Relaxed structures: PbCdOCl2

One point defect at a time was put into PbCdOCl2: Cl vacancy (2-fold site); Cd-on-Pb antisite. The perfect cell has 40 atoms. Its lattice was held, and the atoms relaxed.

PbCdOCl2 (P21/c), relaxed in PBEsol:
{"group": "P2_1/c", "cell": {"a": 6.274, "b": 12.049, "c": 5.933, "beta": 95.65}, "sites": [["Cd", "4e", 0.4636, 0.6505, 0.6246], ["Cl", "4e", 0.0824, 0.6543, 0.7053], ["Cl", "4e", 0.3808, 0.5384, 0.2328], ["O", "4e", 0.356, 0.2458, 0.5954], ["Pb", "4e", 0.172, 0.1433, 0.3243]]}

PbCdOCl2 (P21/c), relaxed in r2SCAN:
{"group": "P2_1/c", "cell": {"a": 6.368, "b": 12.135, "c": 5.971, "beta": 95.66}, "sites": [["Cd", "4e", 0.467, 0.6515, 0.6261], ["Cl", "4e", 0.0885, 0.6562, 0.7089], ["Cl", "4e", 0.3791, 0.5388, 0.2352], ["O", "4e", 0.3525, 0.2456, 0.5936], ["Pb", "4e", 0.1725, 0.1445, 0.323]]}

A neutral Cl vacancy (2-fold site) in PbCdOCl2 (P21/c), 40-atom cell, spin-polarized, relaxed in HSE06:
39
Lattice="-5.811 0 -6.0034 6.9829 0 -5.9442 0 -12.3452 0" pbc="T T T"
Cl 1.607 -1.942 -10.788
Cl 0.447 -8.03 -10.099
Pb 2.186 -10.47 -9.954
O -1.37 -3.029 -9.552
O 3.163 -9.222 -8.382
Cd 3.813 -4.38 -8.164
Cd -2.646 -4.29 -8.247
Cl 1.342 -4.332 -7.886
Pb -0.376 -1.833 -7.937
Cl -3.121 -0.452 -7.572
Cl 3.205 -0.41 -7.527
Cl 0.166 -10.402 -7.179
Cl -1.882 -6.57 -7.244
Cl 4.69 -6.574 -7.234
Pb 1.858 -7.988 -6.991
Cd -2.291 -10.457 -6.709
Cd 4.129 -10.432 -6.743
O -1.642 -3.166 -6.561
O 4.727 -3.114 -6.532
O -3.584 -9.192 -5.44
O 2.859 -9.213 -5.393
Cd -2.908 -1.884 -5.262
Cd 3.494 -1.816 -5.215
Pb -0.666 -4.425 -4.971
Pb 5.719 -4.332 -4.927
Cl 1.026 -2.032 -4.781
Cl 2.873 -5.745 -4.471
Cl -2.017 -11.947 -4.421
Cl 4.414 -11.9 -4.4
Cl -0.157 -8.22 -4.158
Pb 1.555 -10.515 -4.042
Cd -2.723 -7.746 -3.87
Cd 3.798 -8.041 -3.701
O -1.996 -3.15 -3.603
O 2.545 -9.308 -2.406
Pb -0.989 -1.859 -2.004
Cl 0.708 -4.242 -1.736
Cl -0.384 -10.491 -1.164
Pb 1.193 -8.052 -1.081

A neutral Cl vacancy (2-fold site) in PbCdOCl2 (P21/c), 40-atom cell, spin-polarized, relaxed in PBEsol:
39
Lattice="-5.6807 0 -5.9131 6.8668 0 -5.8943 0 -12.0486 0" pbc="T T T"
Cl 1.572 -1.851 -10.704
Cl 0.503 -7.78 -9.931
Pb 2.117 -10.235 -9.835
O -1.299 -2.951 -9.484
O 3.101 -8.983 -8.257
Cd 3.821 -4.464 -8.216
Cd -2.561 -4.174 -8.163
Pb -0.282 -1.713 -7.902
Cl 1.358 -4.211 -7.771
Cl -3.055 -0.422 -7.493
Cl 3.14 -0.426 -7.495
Cl 0.204 -10.173 -7.088
Cl -1.816 -6.423 -7.096
Cl 4.708 -6.566 -7.023
Pb 1.774 -7.74 -6.864
Cd -2.227 -10.161 -6.554
Cd 4.067 -10.183 -6.647
O -1.547 -3.062 -6.524
O 4.635 -3.142 -6.542
O 2.794 -8.997 -5.294
O -3.517 -8.88 -5.307
Cd 3.423 -1.828 -5.251
Cd -2.837 -1.829 -5.225
Pb -0.518 -4.327 -4.965
Pb 5.674 -4.299 -4.91
Cl 0.988 -1.899 -4.71
Cl 2.806 -5.588 -4.454
Cl 4.332 -11.619 -4.355
Cl -1.972 -11.606 -4.323
Cl -0.167 -7.973 -4.111
Pb 1.503 -10.338 -3.961
Cd -2.674 -7.512 -3.715
Cd 3.742 -7.842 -3.631
O -1.925 -3.097 -3.616
O 2.484 -9.082 -2.349
Pb -0.963 -1.809 -1.99
Cl 0.683 -4.197 -1.727
Cl -0.348 -10.253 -1.139
Pb 1.113 -7.775 -1.075

A neutral Cl vacancy (2-fold site) in PbCdOCl2 (P21/c), 40-atom cell, spin-polarized, relaxed in r2SCAN:
39
Lattice="-5.7683 0 -5.9528 6.9684 0 -5.9297 0 -12.1355 0" pbc="T T T"
Cl 1.639 -1.886 -10.73
Cl 0.46 -7.881 -10.025
Pb 2.15 -10.308 -9.906
O -1.288 -2.968 -9.531
O 3.112 -9.049 -8.324
Cd 3.898 -4.463 -8.245
Cd -2.574 -4.193 -8.213
Pb -0.289 -1.735 -7.937
Cl 1.419 -4.212 -7.789
Cl -3.127 -0.444 -7.531
Cl 3.181 -0.435 -7.526
Cl 0.161 -10.231 -7.16
Cl -1.823 -6.482 -7.175
Cl 4.768 -6.608 -7.087
Pb 1.789 -7.812 -6.924
Cd 4.1 -10.236 -6.698
Cd -2.29 -10.234 -6.616
O 4.746 -3.153 -6.563
O -1.549 -3.088 -6.553
O -3.599 -8.962 -5.36
O 2.798 -9.058 -5.343
Cd 3.508 -1.841 -5.268
Cd -2.855 -1.852 -5.248
Pb -0.534 -4.346 -4.986
Pb 5.766 -4.313 -4.927
Cl 1.05 -1.951 -4.718
Cl 2.835 -5.619 -4.469
Cl -1.977 -11.69 -4.369
Cl 4.407 -11.685 -4.388
Cl -0.22 -8.058 -4.154
Pb 1.507 -10.394 -4
Cd -2.764 -7.562 -3.766
Cd 3.766 -7.912 -3.666
O -1.922 -3.11 -3.62
O 2.486 -9.153 -2.378
Pb -0.962 -1.827 -1.991
Cl 0.742 -4.2 -1.7
Cl -0.396 -10.307 -1.164
Pb 1.131 -7.85 -1.084

A neutral Cd-on-Pb antisite in PbCdOCl2 (P21/c), 40-atom cell, relaxed in HSE06:
40
Lattice="-5.811 0 -6.0034 6.9829 0 -5.9442 0 -12.3452 0" pbc="T T T"
Pb -0.026 -4.335 -10.906
Cl 1.61 -1.927 -10.73
Cd 1.91 -9.992 -10.149
Cl 0.427 -7.835 -10.121
O -1.353 -3.062 -9.545
O 3.059 -9.336 -8.411
Cd -2.631 -4.3 -8.234
Cd 3.789 -4.339 -8.197
Pb -0.385 -1.825 -7.939
Cl 1.322 -4.224 -7.748
Cl 3.241 -0.513 -7.584
Cl -3.234 -0.434 -7.52
Cl 0.145 -10.404 -7.43
Cl 4.647 -6.662 -7.37
Cl -1.763 -6.616 -7.396
Pb -4.418 -7.912 -7.103
Pb 1.818 -8.046 -7.003
Cd 4.017 -10.566 -6.803
Cd -2.284 -10.498 -6.695
O -1.669 -3.122 -6.558
O 4.765 -3.167 -6.532
O -3.499 -9.116 -5.491
O 2.825 -9.289 -5.42
Cd 3.47 -1.927 -5.24
Cd -2.894 -1.815 -5.211
Pb -0.686 -4.352 -4.963
Cl 1.021 -1.976 -4.769
Cl -3.48 -5.738 -4.556
Cl 2.873 -5.759 -4.532
Cl 4.259 -11.975 -4.364
Cl -1.89 -11.891 -4.444
Cl -0.139 -8.229 -4.15
Pb 1.608 -10.604 -4.004
Cd 3.772 -8.061 -3.783
Cd -2.595 -8.07 -3.734
O -1.944 -3.049 -3.57
O 2.569 -9.333 -2.43
Pb -0.946 -1.85 -1.96
Cl 0.722 -4.26 -1.777
Cl -0.403 -10.498 -0.583

A neutral Cd-on-Pb antisite in PbCdOCl2 (P21/c), 40-atom cell, relaxed in PBEsol:
40
Lattice="-5.6807 0 -5.9131 6.8668 0 -5.8943 0 -12.0486 0" pbc="T T T"
Pb 0.065 -4.273 -10.74
Cl 1.584 -1.812 -10.581
Cd 1.872 -9.831 -10.043
Cl 0.469 -7.623 -10.031
O -1.278 -2.97 -9.414
O 3.011 -9.136 -8.33
Cd -2.557 -4.196 -8.126
Cd 3.741 -4.244 -8.102
Pb -0.308 -1.718 -7.81
Cl 1.297 -4.156 -7.631
Cl -3.156 -0.463 -7.455
Cl 3.172 -0.543 -7.527
Cl 0.188 -10.182 -7.373
Cl -1.691 -6.492 -7.284
Cl 4.599 -6.546 -7.272
Pb -4.387 -7.687 -7.015
Pb 1.764 -7.79 -6.95
Cd 3.963 -10.327 -6.725
Cd -2.213 -10.252 -6.619
O -1.602 -3.053 -6.459
O 4.716 -3.099 -6.457
O 2.769 -9.052 -5.372
O -3.436 -8.905 -5.415
Cd 3.417 -1.875 -5.187
Cd -2.827 -1.766 -5.131
Pb -0.614 -4.308 -4.877
Cl 0.992 -1.895 -4.683
Cl -3.422 -5.57 -4.518
Cl 2.828 -5.572 -4.524
Cl -1.827 -11.563 -4.349
Cl 4.225 -11.645 -4.306
Cl -0.093 -7.976 -4.145
Pb 1.535 -10.397 -3.993
Cd -2.53 -7.879 -3.684
Cd 3.708 -7.857 -3.737
O -1.879 -2.972 -3.51
O 2.496 -9.123 -2.412
Pb -0.875 -1.748 -1.909
Cl 0.689 -4.191 -1.732
Cl -0.365 -10.283 -0.632

A neutral Cd-on-Pb antisite in PbCdOCl2 (P21/c), 40-atom cell, relaxed in r2SCAN:
40
Lattice="-5.7683 0 -5.9528 6.9684 0 -5.9297 0 -12.1355 0" pbc="T T T"
Pb 0.053 -4.282 -10.801
Cl 1.63 -1.81 -10.632
Cd 1.925 -9.947 -10.13
Cl 0.449 -7.759 -10.121
O -1.279 -2.983 -9.459
O 3.034 -9.207 -8.397
Cd -2.573 -4.215 -8.165
Cd 3.817 -4.262 -8.135
Pb -0.314 -1.742 -7.844
Cl 1.35 -4.164 -7.662
Cl -3.194 -0.476 -7.499
Cl 3.184 -0.544 -7.539
Cl 0.162 -10.256 -7.38
Cl 4.684 -6.597 -7.334
Cl -1.709 -6.546 -7.344
Pb 1.79 -7.873 -7.014
Cd 4.02 -10.381 -6.784
Cd -2.273 -10.309 -6.679
O -1.604 -3.078 -6.483
O 4.802 -3.112 -6.48
O -3.519 -8.966 -5.474
O 2.794 -9.115 -5.423
Cd 3.49 -1.882 -5.196
Cd -2.861 -1.797 -5.157
Pb -0.629 -4.323 -4.892
Cl 1.039 -1.925 -4.684
Cl -3.488 -5.6 -4.534
Cl 2.867 -5.604 -4.536
Cl -1.927 -11.626 -4.366
Cl 4.327 -11.705 -4.344
Cl -0.144 -8.07 -4.191
Pb 1.561 -10.453 -4.035
Cd 3.751 -7.924 -3.778
Cd -2.605 -7.946 -3.727
O -1.893 -2.989 -3.518
O 2.514 -9.184 -2.448
Pb -0.901 -1.764 -1.913
Cl 0.739 -4.178 -1.713
Pb 1.311 -7.758 -1.128
Cl -0.379 -10.356 -0.707
